Relaxed structures: Y2ZnAl

In Y2ZnAl, every Zn atom was replaced by Mg, Cu, Ga or Hg. Each began in the structure of Y2ZnAl, and the atoms and the lattice relaxed within its symmetry.

Y2ZnAl (P4/mmm), relaxed in PBEsol (VASP):
{"group": "P4/mmm", "cell": {"a": 3.517, "c": 7.203}, "sites": [["Al", "1d", 0.5, 0.5, 0.5], ["Y", "2g", 0, 0, 0.2435], ["Zn", "1c", 0.5, 0.5, 0]]}

Y2ZnAl (P4/mmm), relaxed in LDA (GPAW):
{"group": "P4/mmm", "cell": {"a": 3.472, "c": 7.134}, "sites": [["Al", "1d", 0.5, 0.5, 0.5], ["Y", "2g", 0, 0, 0.2422], ["Zn", "1c", 0.5, 0.5, 0]]}

Y2ZnAl (P4/mmm), relaxed in MS1 (VASP):
{"group": "P4/mmm", "cell": {"a": 3.551, "c": 7.341}, "sites": [["Al", "1d", 0.5, 0.5, 0.5], ["Y", "2g", 0, 0, 0.2452], ["Zn", "1c", 0.5, 0.5, 0]]}

Y2MgAl (P4/mmm), relaxed in PBEsol (VASP):
{"group": "P4/mmm", "cell": {"a": 3.642, "c": 7.391}, "sites": [["Al", "1d", 0.5, 0.5, 0.5], ["Mg", "1c", 0.5, 0.5, 0], ["Y", "2g", 0, 0, 0.2628]]}

Y2MgAl (P4/mmm), relaxed in LDA (GPAW):
{"group": "P4/mmm", "cell": {"a": 3.594, "c": 7.323}, "sites": [["Al", "1d", 0.5, 0.5, 0.5], ["Mg", "1c", 0.5, 0.5, 0], ["Y", "2g", 0, 0, 0.2621]]}

Y2MgAl (P4/mmm), relaxed in MS1 (VASP):
{"group": "P4/mmm", "cell": {"a": 3.694, "c": 7.427}, "sites": [["Al", "1d", 0.5, 0.5, 0.5], ["Mg", "1c", 0.5, 0.5, 0], ["Y", "2g", 0, 0, 0.261]]}

Y2CuAl (P4/mmm), relaxed in PBEsol (VASP):
{"group": "P4/mmm", "cell": {"a": 3.42, "c": 7.33}, "sites": [["Al", "1d", 0.5, 0.5, 0.5], ["Cu", "1c", 0.5, 0.5, 0], ["Y", "2g", 0, 0, 0.2362]]}

Y2CuAl (P4/mmm), relaxed in LDA (GPAW):
{"group": "P4/mmm", "cell": {"a": 3.381, "c": 7.253}, "sites": [["Al", "1d", 0.5, 0.5, 0.5], ["Cu", "1c", 0.5, 0.5, 0], ["Y", "2g", 0, 0, 0.2345]]}

Y2CuAl (P4/mmm), relaxed in MS1 (VASP):
{"group": "P4/mmm", "cell": {"a": 3.47, "c": 7.393}, "sites": [["Al", "1d", 0.5, 0.5, 0.5], ["Cu", "1c", 0.5, 0.5, 0], ["Y", "2g", 0, 0, 0.2359]]}

Y2GaAl (P4/mmm), relaxed in PBEsol (VASP):
{"group": "P4/mmm", "cell": {"a": 3.538, "c": 7.116}, "sites": [["Al", "1d", 0.5, 0.5, 0.5], ["Ga", "1c", 0.5, 0.5, 0], ["Y", "2g", 0, 0, 0.2451]]}

Y2GaAl (P4/mmm), relaxed in LDA (GPAW):
{"group": "P4/mmm", "cell": {"a": 3.5, "c": 7.038}, "sites": [["Al", "1d", 0.5, 0.5, 0.5], ["Ga", "1c", 0.5, 0.5, 0], ["Y", "2g", 0, 0, 0.2449]]}

Y2GaAl (P4/mmm), relaxed in MS1 (VASP):
{"group": "P4/mmm", "cell": {"a": 3.585, "c": 7.186}, "sites": [["Al", "1d", 0.5, 0.5, 0.5], ["Ga", "1c", 0.5, 0.5, 0], ["Y", "2g", 0, 0, 0.2456]]}

Y2HgAl (P4/mmm), relaxed in LDA (GPAW):
{"group": "P4/mmm", "cell": {"a": 3.539, "c": 7.353}, "sites": [["Al", "1d", 0.5, 0.5, 0.5], ["Hg", "1c", 0.5, 0.5, 0], ["Y", "2g", 0, 0, 0.2553]]}

Y2HgAl (P4/mmm), relaxed in r2SCAN (GPAW):
{"group": "P4/mmm", "cell": {"a": 3.608, "c": 7.531}, "sites": [["Al", "1d", 0.5, 0.5, 0.5], ["Hg", "1c", 0.5, 0.5, 0], ["Y", "2g", 0, 0, 0.256]]}

Y2HgAl (P4/mmm), relaxed in MS1 (VASP):
{"group": "P4/mmm", "cell": {"a": 3.609, "c": 7.526}, "sites": [["Al", "1d", 0.5, 0.5, 0.5], ["Hg", "1c", 0.5, 0.5, 0], ["Y", "2g", 0, 0, 0.2538]]}

Y2HgAl (P4/mmm), held on the lattice of Y2ZnAl, relaxed in PBEsol (VASP):
{"group": "P4/mmm", "cell": {"a": 3.517, "c": 7.203}, "sites": [["Al", "1d", 0.5, 0.5, 0.5], ["Hg", "1c", 0.5, 0.5, 0], ["Y", "2g", 0, 0, 0.2562]]}

Y2HgAl (P4/mmm), held on the lattice of Y2ZnAl, relaxed in LDA (GPAW):
{"group": "P4/mmm", "cell": {"a": 3.472, "c": 7.134}, "sites": [["Al", "1d", 0.5, 0.5, 0.5], ["Hg", "1c", 0.5, 0.5, 0], ["Y", "2g", 0, 0, 0.2565]]}

Y2HgAl (P4/mmm), held on the lattice of Y2ZnAl, relaxed in MS1 (VASP):
{"group": "P4/mmm", "cell": {"a": 3.551, "c": 7.341}, "sites": [["Al", "1d", 0.5, 0.5, 0.5], ["Hg", "1c", 0.5, 0.5, 0], ["Y", "2g", 0, 0, 0.2548]]}
